Relaxed structures: Li2NaInCl6

Biaxial strain was applied to Li2NaInCl6 in the (10-10) plane. Positive strain is tensile. The atoms and the rest of the lattice relaxed, so that the only stress is the imposed one.

Li2NaInCl6 (R3), relaxed in HSE06 (our DFT code):
{"group": "R3", "cell": {"a": 6.548, "c": 18.082}, "sites": [["Cl", "9b", 0.0012, 0.3425, 0.5784], ["Cl", "9b", 0.0486, 0.6972, 0.0722], ["In", "3a", 0, 0, 0.3166], ["Li", "3a", 0, 0, 0.0054], ["Li", "3a", 0, 0, 0.5113], ["Na", "3a", 0, 0, 0.8053]]}

Li2NaInCl6 (R3), relaxed in r2SCAN+D3(BJ) (our DFT code):
{"group": "R3", "cell": {"a": 6.457, "c": 17.852}, "sites": [["Cl", "9b", 0.0034, 0.3284, 0.9114], ["Cl", "9b", 0.0441, 0.6968, 0.0734], ["In", "3a", 0, 0, 0.317], ["Li", "3a", 0, 0, 0.0031], ["Li", "3a", 0, 0, 0.509], ["Na", "3a", 0, 0, 0.8071]]}

Li2NaInCl6 (R3), relaxed in MS0 (VASP):
{"group": "R3", "cell": {"a": 6.495, "c": 17.979}, "sites": [["Cl", "9b", 0.0083, 0.3368, 0.7563], ["Cl", "9b", 0.0146, 0.6378, 0.2615], ["In", "3a", 0, 0, 0.6833], ["Li", "3a", 0, 0, 0.4864], ["Li", "3a", 0, 0, 0.9936], ["Na", "3a", 0, 0, 0.1928]]}

Li2NaInCl6 (R3), relaxed in CAM-B3LYP (our DFT code):
{"group": "R3", "cell": {"a": 6.543, "c": 18.107}, "sites": [["Cl", "9b", 0.0091, 0.3337, 0.9099], ["Cl", "9b", 0.0437, 0.6933, 0.0703], ["In", "3a", 0, 0, 0.3163], ["Li", "3a", 0, 0, 0.0089], ["Li", "3a", 0, 0, 0.5186], ["Na", "3a", 0, 0, 0.806]]}

Li2NaInCl6 (R3), relaxed in LDA (SIESTA):
{"group": "R3", "cell": {"a": 6.39, "c": 17.392}, "sites": [["Cl", "9b", 0.0146, 0.3458, 0.5783], ["Cl", "9b", 0.052, 0.7093, 0.0769], ["In", "3a", 0, 0, 0.3161], ["Li", "3a", 0, 0, 0.5081], ["Li", "3a", 0, 0, 0.9999], ["Na", "3a", 0, 0, 0.8007]]}

Li2NaInCl6 (R3), -0.8% biaxial strain in the (10-10) plane, relaxed in HSE06 (our DFT code):
10
Lattice="-5.9794 -3.2479 1.9016 -5.9794 3.248 1.9018 -5.9803 -0.0001 -3.8063" pbc="T T T"
Cl -10.381 1.123 -1.949
Cl -7.283 -0.825 -1.796
Cl -10.375 -2.215 -0.01
Na -14.441 -0.011 -0.013
Li -9.166 0.004 0.005
In -5.675 0.003 -0.005
Li -0.097 -0.011 0.013
Cl -7.285 1.96 0.174
Cl -7.279 -1.128 1.616
Cl -10.365 1.099 1.952

Li2NaInCl6 (R3), -0.8% biaxial strain in the (10-10) plane, relaxed in PBEsol (our DFT code):
10
Lattice="-5.9057 -3.2146 1.8813 -5.9057 3.215 1.8819 -5.908 -0.0004 -3.7703" pbc="T T T"
Cl -10.26 1.123 -1.909
Cl -7.225 -0.793 -1.799
Cl -10.254 -2.182 -0.039
Na -14.246 -0.012 -0.015
Li -9.008 0.003 0.002
In -5.61 0.004 -0.007
Li -0.041 -0.006 0.012
Cl -7.225 1.948 0.2
Cl -7.224 -1.142 1.588
Cl -10.247 1.058 1.935

Li2NaInCl6 (R3), -0.8% biaxial strain in the (10-10) plane, relaxed in r2SCAN (our DFT code):
10
Lattice="-5.9549 -3.2305 1.8905 -5.9549 3.2308 1.8911 -5.9568 -0.0003 -3.7878" pbc="T T T"
Cl -10.333 1.12 -1.931
Cl -7.263 -0.836 -1.799
Cl -10.327 -2.2 -0.024
Na -14.409 -0.01 -0.014
Li -9.11 0.004 0.002
In -5.659 0.003 -0.006
Li -0.071 -0.008 0.013
Cl -7.263 1.968 0.164
Cl -7.261 -1.122 1.625
Cl -10.318 1.08 1.942

Li2NaInCl6 (R3), -0.8% biaxial strain in the (10-10) plane, relaxed in r2SCAN+D3(BJ) (our DFT code):
10
Lattice="-5.9026 -3.2026 1.8737 -5.9026 3.203 1.8744 -5.9049 -0.0004 -3.7554" pbc="T T T"
Cl -10.241 1.112 -1.898
Cl -7.21 -0.828 -1.796
Cl -10.235 -2.169 -0.036
Na -14.287 -0.01 -0.014
Li -9.013 0.005 0
In -5.609 0.003 -0.007
Li -0.054 -0.007 0.013
Cl -7.21 1.962 0.169
Cl -7.209 -1.122 1.616
Cl -10.227 1.055 1.92

Li2NaInCl6 (R3), -0.8% biaxial strain in the (10-10) plane, relaxed in CAM-B3LYP (our DFT code):
10
Lattice="-5.9887 -3.2451 1.8996 -5.9887 3.2453 1.8998 -5.9884 -0.0002 -3.7985" pbc="T T T"
Cl -10.371 1.12 -1.946
Cl -7.268 -0.852 -1.795
Cl -10.364 -2.213 0
Na -14.479 -0.01 -0.01
Li -9.268 0.01 0.003
In -5.677 0.002 -0.004
Li -0.155 -0.015 0.014
Cl -7.272 1.971 0.154
Cl -7.262 -1.118 1.64
Cl -10.353 1.105 1.946

Li2NaInCl6 (R3), -1.6% biaxial strain in the (10-10) plane, relaxed in HSE06 (our DFT code):
10
Lattice="-5.9309 -3.2215 1.9143 -5.9309 3.222 1.9151 -5.9327 -0.0005 -3.8345" pbc="T T T"
Cl -10.304 1.12 -1.963
Cl -7.233 -0.817 -1.804
Cl -10.291 -2.19 -0.012
Na -14.317 -0.022 -0.026
Li -9.086 0.009 0.01
In -5.625 0.007 -0.011
Li -0.098 -0.022 0.027
Cl -7.236 1.955 0.174
Cl -7.225 -1.123 1.618
Cl -10.271 1.084 1.963

Li2NaInCl6 (R3), -1.6% biaxial strain in the (10-10) plane, relaxed in PBEsol (our DFT code):
10
Lattice="-5.8573 -3.1884 1.8926 -5.8573 3.1893 1.8941 -5.8619 -0.0009 -3.8005" pbc="T T T"
Li -5.905 -0.013 -3.775
Cl -10.182 1.115 -1.926
Cl -7.175 -0.785 -1.809
Cl -10.169 -2.161 -0.046
Na -14.12 -0.024 -0.031
Li -8.937 0.007 0.002
In -5.56 0.007 -0.013
Cl -7.173 1.946 0.199
Cl -7.171 -1.135 1.588
Cl -10.153 1.042 1.946

Li2NaInCl6 (R3), -1.6% biaxial strain in the (10-10) plane, relaxed in r2SCAN (our DFT code):
10
Lattice="-5.9061 -3.2042 1.9015 -5.9061 3.2049 1.9027 -5.9102 -0.0007 -3.8163" pbc="T T T"
Li -5.982 -0.016 -3.79
Cl -10.254 1.113 -1.946
Cl -7.212 -0.827 -1.808
Cl -10.242 -2.178 -0.031
Na -14.284 -0.021 -0.028
Li -9.035 0.009 0.002
In -5.609 0.006 -0.012
Cl -7.212 1.965 0.164
Cl -7.208 -1.116 1.625
Cl -10.224 1.065 1.952

Li2NaInCl6 (R3), -1.6% biaxial strain in the (10-10) plane, relaxed in r2SCAN+D3(BJ) (our DFT code):
10
Lattice="-5.8541 -3.1765 1.884 -5.854 3.1775 1.8856 -5.8591 -0.0009 -3.7847" pbc="T T T"
Li -5.914 -0.014 -3.759
Cl -10.164 1.103 -1.914
Cl -7.159 -0.819 -1.807
Cl -10.152 -2.148 -0.045
Na -14.162 -0.021 -0.029
Li -8.94 0.009 0
In -5.559 0.007 -0.014
Cl -7.159 1.959 0.169
Cl -7.157 -1.116 1.615
Cl -10.134 1.04 1.929

Li2NaInCl6 (R3), -1.6% biaxial strain in the (10-10) plane, relaxed in CAM-B3LYP (our DFT code):
10
Lattice="-5.9403 -3.2188 1.9126 -5.9403 3.2193 1.9135 -5.9404 -0.0005 -3.8258" pbc="T T T"
Cl -10.298 1.122 -1.957
Cl -7.222 -0.844 -1.801
Cl -10.283 -2.187 0
Na -14.356 -0.021 -0.022
Li -9.173 0.02 0.005
In -5.628 0.005 -0.008
Li -0.151 -0.032 0.03
Cl -7.228 1.962 0.156
Cl -7.207 -1.116 1.643
Cl -10.259 1.091 1.956

Li2NaInCl6 (R3), -2.4% biaxial strain in the (10-10) plane, relaxed in HSE06 (our DFT code):
10
Lattice="-5.8825 -3.1951 1.9281 -5.8825 3.1961 1.9298 -5.8848 -0.001 -3.8642" pbc="T T T"
Li -5.985 -0.033 -3.821
Cl -10.225 1.115 -1.977
Cl -7.182 -0.81 -1.812
Cl -10.207 -2.167 -0.015
Na -14.191 -0.035 -0.038
Li -9.009 0.013 0.016
In -5.575 0.011 -0.015
Cl -7.186 1.952 0.175
Cl -7.17 -1.117 1.621
Cl -10.175 1.07 1.975

Li2NaInCl6 (R3), -2.4% biaxial strain in the (10-10) plane, relaxed in PBEsol (our DFT code):
10
Lattice="-5.8089 -3.162 1.9042 -5.8089 3.1638 1.9073 -5.816 -0.0018 -3.8325" pbc="T T T"
Li -5.862 -0.019 -3.794
Cl -10.104 1.105 -1.944
Cl -7.124 -0.776 -1.819
Cl -10.085 -2.141 -0.053
Na -13.994 -0.038 -0.047
Li -8.867 0.013 0.003
In -5.51 0.011 -0.02
Cl -7.121 1.945 0.198
Cl -7.118 -1.127 1.589
Cl -10.059 1.026 1.958

Li2NaInCl6 (R3), -2.4% biaxial strain in the (10-10) plane, relaxed in r2SCAN (our DFT code):
10
Lattice="-5.8573 -3.1778 1.913 -5.8573 3.1793 1.9155 -5.8638 -0.0015 -3.8473" pbc="T T T"
Li -5.938 -0.025 -3.806
Cl -10.176 1.105 -1.963
Cl -7.161 -0.819 -1.818
Cl -10.158 -2.156 -0.038
Na -14.158 -0.033 -0.043
Li -8.961 0.014 0.003
In -5.559 0.01 -0.019
Cl -7.16 1.962 0.163
Cl -7.155 -1.11 1.625
Cl -10.129 1.05 1.962

Li2NaInCl6 (R3), -2.4% biaxial strain in the (10-10) plane, relaxed in r2SCAN+D3(BJ) (our DFT code):
10
Lattice="-5.8055 -3.1502 1.8949 -5.8055 3.1521 1.898 -5.8133 -0.0018 -3.816" pbc="T T T"
Li -5.871 -0.021 -3.776
Cl -10.087 1.093 -1.932
Cl -7.108 -0.81 -1.817
Cl -10.068 -2.127 -0.054
Na -14.036 -0.034 -0.045
Li -8.868 0.015 -0.001
In -5.509 0.01 -0.021
Cl -7.106 1.957 0.168
Cl -7.104 -1.109 1.615
Cl -10.04 1.025 1.94

Li2NaInCl6 (R3), -2.4% biaxial strain in the (10-10) plane, relaxed in CAM-B3LYP (our DFT code):
10
Lattice="-5.8922 -3.1925 1.9275 -5.8922 3.1933 1.9288 -5.8916 -0.0008 -3.8537" pbc="T T T"
Cl -10.222 1.12 -1.968
Cl -7.175 -0.836 -1.807
Cl -10.201 -2.163 -0.001
Na -14.232 -0.032 -0.032
Li -9.083 0.026 0.011
In -5.577 0.008 -0.012
Li -0.15 -0.045 0.048
Cl -7.18 1.957 0.157
Cl -7.154 -1.111 1.647
Cl -10.165 1.077 1.969

Li2NaInCl6 (R3), -2.4% biaxial strain in the (10-10) plane, relaxed in LDA (SIESTA):
10
Lattice="-5.6544 -3.1167 1.8743 -5.6544 3.1199 1.8796 -5.6675 -0.0032 -3.7926" pbc="T T T"
Li -5.677 -0.01 -3.755
Cl -9.833 1.111 -1.897
Cl -6.984 -0.738 -1.832
Cl -9.807 -2.109 -0.116
Na -13.555 -0.045 -0.058
Li -8.644 0.024 -0.011
In -5.351 0.01 -0.029
Cl -6.975 1.934 0.225
Cl -6.984 -1.143 1.551
Cl -9.786 0.962 1.952

Li2NaInCl6 (R3), -2.4% biaxial strain in the (10-10) plane, other dimensions held, relaxed in HSE06 (our DFT code):
10
Lattice="-5.8833 -3.1956 1.8903 -5.8833 3.1956 1.8903 -5.8833 0 -3.7807" pbc="T T T"
Cl -10.216 1.11 -1.912
Cl -7.187 -0.808 -1.796
Cl -10.208 -2.163 -0.027
Na -14.206 -0.019 -0.016
Li -8.99 0.007 0.009
In -5.581 0.006 -0.008
Li -0.068 -0.013 0.022
Cl -7.188 1.949 0.184
Cl -7.183 -1.124 1.607
Cl -10.193 1.055 1.937

Li2NaInCl6 (R3), -2.4% biaxial strain in the (10-10) plane, other dimensions held, relaxed in PBEsol (our DFT code):
10
Lattice="-5.8112 -3.1629 1.871 -5.8112 3.1629 1.871 -5.8112 0 -3.742" pbc="T T T"
Li -5.834 -0.007 -3.722
Cl -10.094 1.106 -1.867
Cl -7.127 -0.776 -1.798
Cl -10.085 -2.13 -0.051
Na -14.01 -0.02 -0.015
Li -8.847 0.007 0.007
In -5.514 0.006 -0.008
Cl -7.126 1.938 0.213
Cl -7.126 -1.138 1.58
Cl -10.076 1.013 1.919

Li2NaInCl6 (R3), -2.4% biaxial strain in the (10-10) plane, other dimensions held, relaxed in r2SCAN (our DFT code):
10
Lattice="-5.8595 -3.1785 1.8803 -5.8595 3.1785 1.8803 -5.8595 0 -3.7605" pbc="T T T"
Li -5.908 -0.01 -3.739
Cl -10.166 1.104 -1.891
Cl -7.164 -0.818 -1.798
Cl -10.159 -2.148 -0.036
Na -14.174 -0.018 -0.015
Li -8.94 0.008 0.007
In -5.564 0.005 -0.008
Cl -7.165 1.957 0.176
Cl -7.163 -1.118 1.617
Cl -10.147 1.037 1.926

Li2NaInCl6 (R3), -2.4% biaxial strain in the (10-10) plane, other dimensions held, relaxed in r2SCAN+D3(BJ) (our DFT code):
10
Lattice="-5.8081 -3.1512 1.8641 -5.8081 3.1512 1.8641 -5.8081 0 -3.7281" pbc="T T T"
Li -5.842 -0.008 -3.707
Cl -10.077 1.094 -1.857
Cl -7.111 -0.81 -1.796
Cl -10.069 -2.117 -0.047
Na -14.052 -0.018 -0.014
Li -8.845 0.008 0.006
In -5.514 0.005 -0.008
Cl -7.112 1.951 0.182
Cl -7.111 -1.119 1.608
Cl -10.058 1.012 1.904

Li2NaInCl6 (R3), -2.4% biaxial strain in the (10-10) plane, other dimensions held, relaxed in CAM-B3LYP (our DFT code):
10
Lattice="-5.892 -3.1929 1.8887 -5.892 3.1929 1.8887 -5.892 0 -3.7775" pbc="T T T"
Cl -10.215 1.111 -1.913
Cl -7.181 -0.832 -1.794
Cl -10.205 -2.161 -0.022
Na -14.247 -0.018 -0.016
Li -9.051 0.012 0.006
In -5.584 0.005 -0.007
Li -0.112 -0.019 0.025
Cl -7.183 1.957 0.163
Cl -7.174 -1.114 1.627
Cl -10.188 1.06 1.932
